Relaxed structures: HfZrTi2O8

In HfZrTi2O8, one Ti atom in 6 (site 2 of 2) was replaced by V, Pd or Bi. All runs used one cell of 36 atoms, in which the atoms and the lattice relaxed.

HfZrTi2O8 (Imm2), relaxed in revTPSS (VASP):
{"group": "Imm2", "cell": {"a": 6.706, "b": 6.721, "c": 6.221}, "sites": [["Hf", "2b", 0, 0.5, 0.4999], ["O", "4c", 0.1936, 0, 0.0145], ["O", "4c", 0.1976, 0, 0.4855], ["O", "4d", 0, 0.3038, 0.2388], ["O", "4d", 0, 0.3085, 0.762], ["Ti", "2a", 0, 0, 0.2494], ["Ti", "2b", 0, 0.5, 0.9997], ["Zr", "2a", 0, 0, 0.7495]]}

V substituting for Ti (site 2 of 2) in HfZrTi2O8 (Imm2), 1 in 6, spin-polarized, relaxed in PBEsol (VASP):
36
Lattice="0 6.6569 0 6.6695 0 0 -3.3347 -3.3284 -9.2307" pbc="T T T"
Ti 0 -3.328 -9.229
Hf 3.335 0 -9.226
O 3.335 -2.046 -9.098
O 3.335 2.046 -9.098
O -1.324 3.328 -7.766
O 1.324 3.328 -7.766
Zr 0 0 -7.699
V 3.335 3.328 -7.694
O -2.057 0 -7.615
O 2.057 0 -7.615
O 3.335 -2.017 -6.285
O 3.335 2.017 -6.285
Ti 3.335 0 -6.166
Hf 0 3.328 -6.157
O 0 -1.286 -6.057
O 0 1.286 -6.057
O 2.026 0 -4.689
O 4.644 0 -4.689
Ti 0 0 -4.612
Zr 3.335 3.328 -4.645
O -1.279 3.328 -4.537
O 1.279 3.328 -4.537
O 0 1.313 -3.158
O 0 5.344 -3.158
Hf 3.335 0 -3.083
Ti 0 3.328 -3.074
O 3.335 2.045 -2.993
O 3.335 4.611 -2.993
O 1.307 3.328 -1.612
Ti 3.335 3.328 -1.553
O 5.363 3.328 -1.612
Zr 0 0 -1.522
O 2.057 0 -1.455
O 4.612 0 -1.455
O 3.335 2.013 -0.096
O 3.335 4.644 -0.096

Pd substituting for Ti (site 2 of 2) in HfZrTi2O8 (Imm2), 1 in 6, relaxed in PBEsol (VASP):
36
Lattice="0 6.6722 0 6.6639 0 0 -3.332 -3.3361 -9.2804" pbc="T T T"
O 3.332 -2.032 -9.224
O 3.332 2.032 -9.224
O -1.307 3.336 -7.791
O 1.307 3.336 -7.791
O -2.058 0 -7.657
Zr 0 0 -7.744
O 2.058 0 -7.657
Pd 3.332 3.336 -7.739
O 3.332 -1.989 -6.234
Ti 3.332 0 -6.208
O 3.332 1.989 -6.234
Hf 0 3.336 -6.163
O 0 -1.285 -6.09
O 0 1.285 -6.09
Ti 0 0 -4.656
O 2.024 0 -4.711
O 4.64 0 -4.711
Zr 3.332 3.336 -4.646
O -1.272 3.336 -4.549
O 1.272 3.336 -4.549
O 0 1.317 -3.187
O 0 5.355 -3.187
Hf 3.332 0 -3.118
Ti 0 3.336 -3.086
O 3.332 2.047 -2.995
O 3.332 4.626 -2.995
Zr 0 0 -1.571
O 1.305 3.336 -1.622
Ti 3.332 3.336 -1.553
O 5.359 3.336 -1.622
O 2.065 0 -1.466
O 4.598 0 -1.466
O 3.332 2.023 -0.097
O 3.332 4.649 -0.097
Ti 3.332 0 -0.038
Hf 0 3.336 0.001

Bi substituting for Ti (site 2 of 2) in HfZrTi2O8 (Imm2), 1 in 6, spin-polarized, relaxed in PBEsol (VASP):
36
Lattice="0 6.727 0 6.7334 0 0 -3.3667 -3.3635 -9.397" pbc="T T T"
O -1.2 3.364 -7.903
O 1.2 3.364 -7.903
O -2.094 0 -7.761
Zr 0 0 -7.833
O 2.094 0 -7.761
Bi 3.367 3.364 -7.834
Ti 3.367 0 -6.25
O 0 -1.294 -6.189
O 0 1.294 -6.189
Hf 0 3.364 -6.191
O 3.367 -1.938 -6.112
O 3.367 1.938 -6.112
Ti 0 0 -4.741
O 2.031 0 -4.735
O 4.703 0 -4.735
O -1.287 3.364 -4.605
O 1.287 3.364 -4.605
Zr 3.367 3.364 -4.572
O 0 1.334 -3.286
O 0 5.393 -3.286
Hf 3.367 0 -3.168
Ti 0 3.364 -3.111
O 3.367 2.054 -2.972
O 3.367 4.673 -2.972
Zr 0 0 -1.698
O 1.317 3.364 -1.673
O 5.417 3.364 -1.673
O 2.086 0 -1.5
O 4.647 0 -1.5
Ti 3.367 3.364 -1.527
Ti 3.367 0 -0.089
O 0 1.359 -0.135
O 3.367 2.051 -0.089
O 3.367 4.676 -0.089
O 0 5.368 -0.135
Hf 0 3.364 -0.024

Bi substituting for Ti (site 2 of 2) in HfZrTi2O8 (Imm2), 1 in 6, spin-polarized, relaxed in revTPSS (VASP):
36
Lattice="0 6.767 0 6.7761 0 0 -3.388 -3.3835 -9.4749" pbc="T T T"
O -1.209 3.384 -7.964
O 1.209 3.384 -7.964
Zr 0 0 -7.897
Bi 3.388 3.384 -7.899
O -2.107 0 -7.828
O 2.107 0 -7.828
Ti 3.388 0 -6.302
O 3.388 -1.957 -6.166
O 0 -1.305 -6.245
O 0 1.305 -6.245
O 3.388 1.957 -6.166
Hf 0 3.384 -6.241
Ti 0 0 -4.779
O 2.043 0 -4.771
O 4.733 0 -4.771
O -1.296 3.384 -4.648
O 1.296 3.384 -4.648
Zr 3.388 3.384 -4.613
O 0 1.345 -3.307
O 0 5.422 -3.307
Hf 3.388 0 -3.191
Ti 0 3.384 -3.141
O 3.388 2.064 -3.004
O 3.388 4.703 -3.004
Zr 0 0 -1.707
O 1.33 3.383 -1.677
O 5.446 3.383 -1.677
O 2.096 0 -1.523
O 4.68 0 -1.523
Ti 3.388 3.384 -1.543
Ti 3.388 0 -0.086
O 0 1.368 -0.135
O 3.388 2.058 -0.082
O 3.388 4.709 -0.082
O 0 5.399 -0.135
Hf 0 3.383 -0.023
